Relaxed structures: MgO

Hydrostatic pressure was applied to MgO. The atoms and the lattice relaxed at each pressure.

MgO (P63/mmc), at 4 GPa, relaxed in PBEsol:
{"group": "P6_3/mmc", "cell": {"a": 3.459, "c": 4.158}, "sites": [["Mg", "2c", "1/3", "2/3", 0.25], ["O", "2d", "1/3", "2/3", 0.75]]}

MgO (P63/mmc), at 8 GPa, relaxed in PBEsol:
{"group": "P6_3/mmc", "cell": {"a": 3.428, "c": 4.125}, "sites": [["Mg", "2c", "1/3", "2/3", 0.25], ["O", "2d", "1/3", "2/3", 0.75]]}

MgO (P63/mmc), at 12 GPa, relaxed in PBEsol:
{"group": "P6_3/mmc", "cell": {"a": 3.4, "c": 4.095}, "sites": [["Mg", "2c", "1/3", "2/3", 0.25], ["O", "2d", "1/3", "2/3", 0.75]]}

MgO (P63/mmc), at 16 GPa, relaxed in PBEsol:
{"group": "P6_3/mmc", "cell": {"a": 3.375, "c": 4.067}, "sites": [["Mg", "2c", "1/3", "2/3", 0.25], ["O", "2d", "1/3", "2/3", 0.75]]}
